Relaxed structures: Y2O3

Films of Y2O3 with (0001) faces were cut to different thicknesses. Each has the bulk's composition, and bare surfaces. The in-plane lattice was held at the bulk's, and all atoms relaxed.

The (0001) surface of Y2O3 (P-3m1), 5.8 Å film, relaxed in PBEsol (VASP):
5
Lattice="3.637 0 0 -1.8185 3.1498 0 0 0 17.0877" pbc="T T F"
O 0 2.1 6.463
Y 1.819 1.05 7.101
O 0 0 8.544
Y 0 2.1 9.986
O 1.819 1.05 10.625

The (0001) surface of Y2O3 (P-3m1), 11.6 Å film, relaxed in PBEsol (VASP):
10
Lattice="3.637 0 0 -1.8185 3.1498 0 0 0 22.8707" pbc="T T F"
O 0 2.1 6.462
Y 1.819 1.05 7.099
O 0 0 8.547
Y 0 2.1 9.981
O 1.819 1.05 10.588
O 0 2.1 12.282
Y 1.819 1.05 12.89
O 0 0 14.323
Y 0 2.1 15.772
O 1.819 1.05 16.409

The (0001) surface of Y2O3 (P-3m1), 17.3 Å film, relaxed in PBEsol (VASP):
15
Lattice="3.637 0 0 -1.8185 3.1498 0 0 0 28.6537" pbc="T T F"
O 0 2.1 6.46
Y 1.819 1.05 7.097
O 0 0 8.545
Y 0 2.1 9.979
O 1.819 1.05 10.586
O 0 2.1 12.281
Y 1.819 1.05 12.887
O 0 0 14.327
Y 0 2.1 15.767
O 1.819 1.05 16.373
O 0 2.1 18.068
Y 1.819 1.05 18.674
O 0 0 20.108
Y 0 2.1 21.557
O 1.819 1.05 22.194
